Relaxed structures: CuSnO2

In a sheet of CuSnO2, every Cu atom was replaced by Mg or Zn. Each began in the structure of CuSnO2, and the atoms and the in-plane lattice relaxed within its symmetry.

A sheet of CuSnO2, relaxed in PBE+D3(BJ) (VASP):
4
Lattice="3.8213 0 0 0 3.8213 0 0 0 14.5382" pbc="T T F"
Sn 0 0 6.493
O 1.911 0 7.691
O 0 1.911 7.691
Cu 1.911 1.911 8.046

A sheet of CuSnO2, relaxed in r2SCAN+D3(BJ) (GPAW):
4
Lattice="3.7912 0 0 0 3.7912 0 0 0 14.5382" pbc="T T F"
Sn 0 0 6.516
O 1.896 0 7.689
O 0 1.896 7.689
Cu 1.896 1.896 8.027

A sheet of CuSnO2, relaxed in PBE (CP2K):
4
Lattice="3.8679 0 0 0 3.8679 0 0 0 14.5382" pbc="T T F"
Sn 0 0 6.487
O 1.934 0 7.689
O 0 1.934 7.689
Cu 1.934 1.934 8.056

A sheet of MgSnO2, relaxed in PBEsol (Quantum ESPRESSO):
4
Lattice="3.8947 0 0 0 3.8947 0 0 0 14.518" pbc="T T F"
Sn 0 0 6.551
O 1.947 0 7.661
O 0 1.947 7.661
Mg 1.947 1.947 8.02

A sheet of MgSnO2, relaxed in PBE+D3(BJ) (VASP):
4
Lattice="3.9148 0 0 0 3.9148 0 0 0 14.518" pbc="T T F"
Sn 0 0 6.536
O 1.957 0 7.666
O 0 1.957 7.666
Mg 1.957 1.957 8.026

A sheet of ZnSnO2, relaxed in PBEsol (Quantum ESPRESSO):
4
Lattice="3.8764 0 0 0 3.8764 0 0 0 14.528" pbc="T T F"
Sn 0 0 6.527
O 1.938 0 7.651
O 0 1.938 7.651
Zn 1.938 1.938 8.089

A sheet of ZnSnO2, relaxed in PBE+D3(BJ) (VASP):
4
Lattice="3.9137 0 0 0 3.9137 0 0 0 14.528" pbc="T T F"
Sn 0 0 6.512
O 1.957 0 7.647
O 0 1.957 7.647
Zn 1.957 1.957 8.113

A sheet of ZnSnO2, relaxed in PBE (CP2K):
4
Lattice="3.9492 0 0 0 3.9492 0 0 0 14.528" pbc="T T F"
Sn 0 0 6.502
O 1.975 0 7.65
O 0 1.975 7.65
Zn 1.975 1.975 8.117
